Monoclinic Sn2Sb4S3Te5 from first principles

Sn2Sb4S3Te5 was modelled from Ge2Sb4S3Te5 (Pm; itself made from GeSb2Te4 by substitution) by replacing Ge by Sn.

The geometry is from rev-vdW-DF2 (VASP, 500 eV cutoff) under symmetry constraints.

Computing times, on virtual CPUs of a shared server
Method | k-points | One run
rev-vdW-DF2 (VASP) | 4×6×2 | 3.3 min on 12 CPUs
r2SCAN+rVV10 (VASP) | 4×6×2 | 4.1 min on 16 CPUs
PBE0 (VASP) | 2×3×1 | 2.1 min on 12 CPUs
One run is the wall time to compute the 14-atom cell from scratch, at fixed geometry with those k-points, plus any analysis of its bands, orbitals and charges, which differs between methods.

The formation energy's elemental references include the S8 molecule.

data_Sn2Sb4S3Te5
_symmetry_space_group_name_H-M 'Pm'
_symmetry_Int_Tables_number 6
_cell_length_a 7.118
_cell_length_b 4.195
_cell_length_c 14.264
_cell_angle_alpha 90
_cell_angle_beta 101.96
_cell_angle_gamma 90
loop_
_atom_site_label
_atom_site_fract_x
_atom_site_fract_y
_atom_site_fract_z
S1 0.871 0 0.628
S2 0.7135 0 0.1134
S3 0.293 0 0.9018
Sn1 0.564 0 0.7021
Sn2 0.0743 0.5 0.7185
Sb1 0.4481 0 0.2903
Sb2 0.0032 0 0.9984
Sb3 0.8997 0.5 0.2577
Sb4 0.4997 0.5 0.0017
Te1 0.1171 0 0.3856
Te2 0.3471 0.5 0.5764
Te3 0.665 0.5 0.4161
Te4 0.2228 0.5 0.1416
Te5 0.7816 0.5 0.8683

Property | rev-vdW-DF2
Formation energy (eV/atom) | −0.228
Volume per atom (Å³) | 29.77

It has no band gap in rev-vdW-DF2.